Relaxed structures: ZrTiO4

In ZrTiO4, every Ti atom was replaced by Si, Ge or Hf. Each began in the structure of ZrTiO4, and the atoms and the lattice relaxed within its symmetry.

ZrTiO4 (Pnc2), relaxed in PBEsol (VASP):
{"group": "Pnc2", "cell": {"a": 5.008, "b": 4.815, "c": 5.592}, "sites": [["O", "4c", 0.1856, 0.2073, 0.8912], ["O", "4c", 0.3332, 0.7461, 0.6078], ["Ti", "2b", 0.5, 0, 0.8109], ["Zr", "2a", 0, 0, 0.1911]]}

ZrTiO4 (Pnc2), relaxed in PBE+U+D3(BJ)-ATM (our DFT code):
{"group": "Pnc2", "cell": {"a": 5.07, "b": 4.819, "c": 5.624}, "sites": [["O", "4c", 0.1843, 0.2096, 0.8894], ["O", "4c", 0.3343, 0.7431, 0.6075], ["Ti", "2b", 0.5, 0, 0.8177], ["Zr", "2a", 0, 0, 0.1886]]}

ZrTiO4 (Pnc2), relaxed in r2SCAN (our DFT code):
{"group": "Pnc2", "cell": {"a": 5.026, "b": 4.816, "c": 5.625}, "sites": [["O", "4c", 0.1857, 0.2077, 0.8901], ["O", "4c", 0.3341, 0.7464, 0.6098], ["Ti", "2b", 0.5, 0, 0.8106], ["Zr", "2a", 0, 0, 0.1896]]}

ZrTiO4 (Pnc2), relaxed in PBE (CP2K):
{"group": "Pnc2", "cell": {"a": 5.061, "b": 4.856, "c": 5.701}, "sites": [["O", "4c", 0.1858, 0.208, 0.89], ["O", "4c", 0.3332, 0.7462, 0.6111], ["Ti", "2b", 0.5, 0, 0.8077], ["Zr", "2a", 0, 0, 0.1902]]}

ZrSiO4 (P4/nbm), relaxed in PBEsol (VASP):
{"group": "P4/nbm", "origin": 2, "cell": {"a": 5.072, "c": 4.517}, "sites": [["O", "8m", 0.0754, 0.5754, 0.7451], ["Si", "2d", 0.25, 0.75, 0.5], ["Zr", "2a", 0.25, 0.25, 0]]}

ZrSiO4 (P4/nbm), relaxed in PBE+U+D3(BJ)-ATM (our DFT code):
{"group": "P4/nbm", "origin": 2, "cell": {"a": 5.099, "c": 4.526}, "sites": [["O", "8m", 0.0763, 0.5763, 0.7445], ["Si", "2d", 0.25, 0.75, 0.5], ["Zr", "2a", 0.25, 0.25, 0]]}

ZrSiO4 (P4/nbm), relaxed in PBE (CP2K):
{"group": "P4/nbm", "origin": 2, "cell": {"a": 5.139, "c": 4.55}, "sites": [["O", "8m", 0.0769, 0.5769, 0.7442], ["Si", "2d", 0.25, 0.75, 0.5], ["Zr", "2a", 0.25, 0.25, 0]]}

ZrGeO4 (P4/nbm), relaxed in PBE+U+D3(BJ)-ATM (our DFT code):
{"group": "P4/nbm", "origin": 2, "cell": {"a": 5.149, "c": 4.726}, "sites": [["Ge", "2d", 0.25, 0.75, 0.5], ["O", "8m", 0.0652, 0.5652, 0.7534], ["Zr", "2a", 0.25, 0.25, 0]]}

ZrGeO4 (P4/nbm), relaxed in PBE (CP2K):
{"group": "P4/nbm", "origin": 2, "cell": {"a": 5.193, "c": 4.758}, "sites": [["Ge", "2d", 0.25, 0.75, 0.5], ["O", "8m", 0.0649, 0.5649, 0.7536], ["Zr", "2a", 0.25, 0.25, 0]]}

ZrHfO4 (Pnc2), relaxed in PBEsol (VASP):
{"group": "Pnc2", "cell": {"a": 5.198, "b": 4.934, "c": 5.691}, "sites": [["Hf", "2b", 0.5, 0, 0.8197], ["O", "4c", 0.1765, 0.2229, 0.8953], ["O", "4c", 0.3268, 0.7281, 0.6019], ["Zr", "2a", 0, 0, 0.1859]]}

ZrHfO4 (Pnc2), relaxed in PBE+U+D3(BJ)-ATM (our DFT code):
{"group": "Pnc2", "cell": {"a": 5.241, "b": 4.951, "c": 5.757}, "sites": [["Hf", "2b", 0.5, 0, 0.8202], ["O", "4c", 0.175, 0.2245, 0.8938], ["O", "4c", 0.3267, 0.7274, 0.604], ["Zr", "2a", 0, 0, 0.1843]]}

ZrHfO4 (Pnc2), relaxed in r2SCAN (our DFT code):
{"group": "Pnc2", "cell": {"a": 5.229, "b": 4.946, "c": 5.733}, "sites": [["Hf", "2b", 0.5, 0, 0.8199], ["O", "4c", 0.1755, 0.2235, 0.894], ["O", "4c", 0.327, 0.7274, 0.6037], ["Zr", "2a", 0, 0, 0.1847]]}

ZrHfO4 (Pnc2), relaxed in PBE (CP2K):
{"group": "Pnc2", "cell": {"a": 5.242, "b": 4.97, "c": 5.751}, "sites": [["Hf", "2b", 0.5, 0, 0.8193], ["O", "4c", 0.1778, 0.2211, 0.8937], ["O", "4c", 0.3274, 0.7292, 0.6026], ["Zr", "2a", 0, 0, 0.1881]]}

ZrHfO4 (Pnc2), held on the lattice of ZrTiO4, relaxed in PBEsol (VASP):
{"group": "Pnc2", "cell": {"a": 5.008, "b": 4.815, "c": 5.592}, "sites": [["Hf", "2b", 0.5, 0, 0.8001], ["O", "4c", 0.1948, 0.2338, 0.918], ["O", "4c", 0.3072, 0.7402, 0.5793], ["Zr", "2a", 0, 0, 0.2053]]}

ZrHfO4 (Pnc2), held on the lattice of ZrTiO4, relaxed in PBE+U+D3(BJ)-ATM (our DFT code):
{"group": "Pnc2", "cell": {"a": 5.07, "b": 4.819, "c": 5.624}, "sites": [["Hf", "2b", 0.5, 0, 0.8024], ["O", "4c", 0.192, 0.2348, 0.915], ["O", "4c", 0.3089, 0.7386, 0.5829], ["Zr", "2a", 0, 0, 0.2019]]}

ZrHfO4 (Pnc2), held on the lattice of ZrTiO4, relaxed in r2SCAN (our DFT code):
{"group": "Pnc2", "cell": {"a": 5.026, "b": 4.816, "c": 5.626}, "sites": [["Hf", "2b", 0.5, 0, 0.8016], ["O", "4c", 0.1918, 0.2337, 0.9151], ["O", "4c", 0.3096, 0.7388, 0.5826], ["Zr", "2a", 0, 0, 0.2028]]}

ZrHfO4 (Pnc2), held on the lattice of ZrTiO4, relaxed in PBE (CP2K):
{"group": "Pnc2", "cell": {"a": 5.06, "b": 4.856, "c": 5.7}, "sites": [["Hf", "2b", 0.5, 0, 0.808], ["O", "4c", 0.1866, 0.2283, 0.9079], ["O", "4c", 0.3175, 0.7379, 0.5886], ["Zr", "2a", 0, 0, 0.1991]]}
